Relaxed structures: BaY3Ru

Films of BaY3Ru with (10-10) faces were cut to different thicknesses. Each has the bulk's composition, and bare surfaces. Indices refer to the conventional cell of the ordered crystal (P63/mmc). The in-plane lattice was held at the bulk's, and all atoms relaxed.

The (10-10) surface of BaY3Ru (P63/mmc), 6.7 Å film, relaxed in r2SCAN:
10
Lattice="6.2568 0 0 0 7.9071 0 0 0 17.4805" pbc="T T F"
Ba 1.564 0 6.07
Y 1.564 3.954 6.599
Y 4.693 1.967 7.773
Y 4.693 5.94 7.773
Ru 0 3.954 8.74
Ru 3.128 3.954 8.74
Y 1.564 1.967 9.708
Y 1.564 5.94 9.708
Y 4.693 3.954 10.881
Ba 4.693 0 11.411

The (10-10) surface of BaY3Ru (P63/mmc), 6.7 Å film, relaxed in PBEsol:
10
Lattice="6.0792 0 0 0 7.7595 0 0 0 17.4805" pbc="T T F"
Ba 1.52 0 6.15
Y 1.52 3.88 6.592
Y 4.559 1.894 7.768
Y 4.559 5.865 7.768
Ru 0 3.88 8.74
Ru 3.04 3.88 8.74
Y 1.52 1.894 9.712
Y 1.52 5.865 9.712
Y 4.559 3.88 10.888
Ba 4.559 0 11.33

The (10-10) surface of BaY3Ru (P63/mmc), 13.4 Å film, relaxed in r2SCAN:
20
Lattice="6.2568 0 0 0 7.9071 0 0 0 24.2012" pbc="T T F"
Ba 1.564 0 5.97
Y 1.564 3.954 6.622
Y 4.693 2.03 7.642
Y 4.693 5.878 7.642
Ru 3.135 3.954 8.752
Ru 6.25 3.954 8.752
Y 1.564 1.934 9.723
Y 1.564 5.973 9.723
Ba 4.693 0 11.011
Y 4.693 3.954 10.985
Y 1.564 0 13.216
Ba 1.564 3.954 13.19
Y 4.693 2.019 14.478
Y 4.693 5.888 14.478
Ru 0.006 0 15.45
Ru 3.122 0 15.45
Y 1.564 1.924 16.559
Y 1.564 5.983 16.559
Y 4.693 0 17.579
Ba 4.693 3.954 18.231

The (10-10) surface of BaY3Ru (P63/mmc), 13.4 Å film, relaxed in PBEsol:
20
Lattice="6.0792 0 0 0 7.7595 0 0 0 24.2012" pbc="T T F"
Ba 1.52 0 6.121
Y 1.52 3.88 6.66
Y 4.559 1.954 7.707
Y 4.559 5.806 7.707
Ru 3.04 3.88 8.8
Ru 6.079 3.88 8.8
Y 1.52 1.874 9.81
Y 1.52 5.885 9.81
Ba 4.559 0 11.014
Y 4.559 3.88 11.038
Y 1.52 0 13.163
Ba 1.52 3.88 13.187
Y 4.559 2.005 14.391
Y 4.559 5.754 14.391
Ru 0.001 0 15.401
Ru 3.039 0 15.401
Y 1.52 1.926 16.495
Y 1.52 5.834 16.495
Y 4.559 0 17.541
Ba 4.559 3.88 18.08

The (10-10) surface of BaY3Ru (P63/mmc), 20.2 Å film, relaxed in r2SCAN:
30
Lattice="6.2568 0 0 0 7.9071 0 0 0 30.9219" pbc="T T F"
Ba 1.564 0 5.922
Y 1.564 3.954 6.554
Y 4.693 2.03 7.57
Y 4.693 5.877 7.57
Ru 3.134 3.954 8.684
Ru 6.251 3.954 8.684
Y 1.564 1.937 9.663
Y 1.564 5.97 9.663
Ba 4.693 0 10.909
Y 4.693 3.954 10.914
Ba 1.564 3.954 13.114
Y 1.564 0 13.221
Y 4.693 1.943 14.36
Y 4.693 5.964 14.36
Ru 0 0 15.461
Ru 3.128 0 15.461
Y 1.564 1.943 16.562
Y 1.564 5.964 16.562
Y 4.693 0 17.701
Ba 4.693 3.954 17.808
Ba 1.564 0 20.013
Y 1.564 3.954 20.008
Y 4.693 1.937 21.258
Y 4.693 5.97 21.258
Ru 0.005 3.954 22.238
Ru 3.123 3.954 22.238
Y 1.564 2.03 23.352
Y 1.564 5.877 23.352
Y 4.693 3.954 24.368
Ba 4.693 0 25

The (10-10) surface of BaY3Ru (P63/mmc), 20.2 Å film, relaxed in PBEsol:
30
Lattice="6.0792 0 0 0 7.7595 0 0 0 30.9219" pbc="T T F"
Ba 1.52 0 6.128
Y 1.52 3.88 6.659
Y 4.559 1.954 7.703
Y 4.559 5.805 7.703
Ru 3.041 3.88 8.8
Ru 6.078 3.88 8.8
Y 1.52 1.873 9.809
Y 1.52 5.887 9.809
Ba 4.559 0 10.992
Y 4.559 3.88 11.034
Y 1.52 0 13.22
Ba 1.52 3.88 13.173
Y 4.559 1.94 14.353
Y 4.559 5.819 14.353
Ru 0 0 15.461
Ru 3.04 0 15.461
Y 1.52 1.94 16.569
Y 1.52 5.819 16.569
Y 4.559 0 17.702
Ba 4.559 3.88 17.749
Ba 1.52 0 19.929
Y 1.52 3.88 19.888
Y 4.559 1.873 21.113
Y 4.559 5.887 21.113
Ru 0.001 3.88 22.122
Ru 3.039 3.88 22.122
Y 1.52 1.954 23.219
Y 1.52 5.805 23.219
Y 4.559 3.88 24.263
Ba 4.559 0 24.794
